Relaxed structures: Zr

In pure Zr, every Zr atom was replaced by Al, Mo or W. Each began in the structure of Zr, and the atoms and the lattice relaxed within its symmetry.

Zr (P6/mmm), relaxed in GAM (VASP):
{"group": "P6/mmm", "cell": {"a": 5.087, "c": 3.153}, "sites": [["Zr", "1a", 0, 0, 0], ["Zr", "2d", "1/3", "2/3", 0.5]]}

Al (P6/mmm), unstable to distortion according to a learned potential, relaxed in GAM (VASP):
{"group": "P6/mmm", "cell": {"a": 4.491, "c": 2.696}, "sites": [["Al", "1a", 0, 0, 0], ["Al", "2d", "1/3", "2/3", 0.5]]}

Al (P6/mmm), unstable to distortion according to a learned potential, relaxed in MS2 (GPAW):
{"group": "P6/mmm", "cell": {"a": 4.612, "c": 2.761}, "sites": [["Al", "1a", 0, 0, 0], ["Al", "2d", "1/3", "2/3", 0.5]]}

Mo (P6/mmm), unstable to distortion according to a learned potential, relaxed in GAM (VASP):
{"group": "P6/mmm", "cell": {"a": 4.642, "c": 2.582}, "sites": [["Mo", "1a", 0, 0, 0], ["Mo", "2d", "1/3", "2/3", 0.5]]}

Mo (P6/mmm), unstable to distortion according to a learned potential, relaxed in MS2 (GPAW):
{"group": "P6/mmm", "cell": {"a": 4.635, "c": 2.546}, "sites": [["Mo", "1a", 0, 0, 0], ["Mo", "2d", "1/3", "2/3", 0.5]]}

W (P6/mmm), unstable to distortion according to a learned potential, relaxed in LDA (VASP):
{"group": "P6/mmm", "cell": {"a": 4.626, "c": 2.552}, "sites": [["W", "1a", 0, 0, 0], ["W", "2d", "1/3", "2/3", 0.5]]}

W (P6/mmm), unstable to distortion according to a learned potential, relaxed in GAM (VASP):
{"group": "P6/mmm", "cell": {"a": 4.647, "c": 2.616}, "sites": [["W", "1a", 0, 0, 0], ["W", "2d", "1/3", "2/3", 0.5]]}

W (P6/mmm), unstable to distortion according to a learned potential, relaxed in MS2 (GPAW):
{"group": "P6/mmm", "cell": {"a": 4.637, "c": 2.577}, "sites": [["W", "1a", 0, 0, 0], ["W", "2d", "1/3", "2/3", 0.5]]}
